Relaxed structures: SnSi3As4S4

In SnSi3As4S4, every As atom was replaced by Sb or Bi. Each began in the structure of SnSi3As4S4, and the atoms and the lattice relaxed within its symmetry.

SnSi3As4S4 (P1), relaxed in rev-vdW-DF2 (VASP):
12
Lattice="-1.1659 3.4294 -5.3124 3.2748 -2.6784 -5.2951 -4.4512 -6.1135 -0.1209" pbc="T T T"
Si -1.767 -5.684 -8.046
Sn -1.749 -2.479 -8.033
As 1.121 -4.006 -6.964
As -3.407 -4.227 -6.931
S -0.896 -7.144 -6.683
S -0.8 -0.725 -6.567
S -1.532 -4.126 -4.153
S -1.466 1.697 -4.038
As -3.39 -1.559 -3.865
As 0.993 -1.312 -3.711
Si -0.577 -2.842 -2.694
Si -0.585 0.233 -2.684

SnSi3Sb4S4 (P1), held on the lattice of SnSi3As4S4, relaxed in rev-vdW-DF2 (VASP):
12
Lattice="-1.1657 3.422 -5.3096 3.2757 -2.6848 -5.3005 -4.4524 -6.113 -0.1286" pbc="T T T"
S 1.682 -0.994 -9.276
Si -1.774 -5.692 -8.082
Sn -1.742 -2.506 -8.02
Sb -3.498 -4.249 -6.683
Sb 1.04 -4.023 -6.732
S -0.734 -0.744 -6.58
S -1.582 -4.154 -4.122
Sb -3.306 -1.536 -4.138
Sb 1.08 -1.3 -3.954
Si -0.571 -2.878 -2.698
Si -0.585 0.259 -2.678
S -4.064 -4.438 -1.47
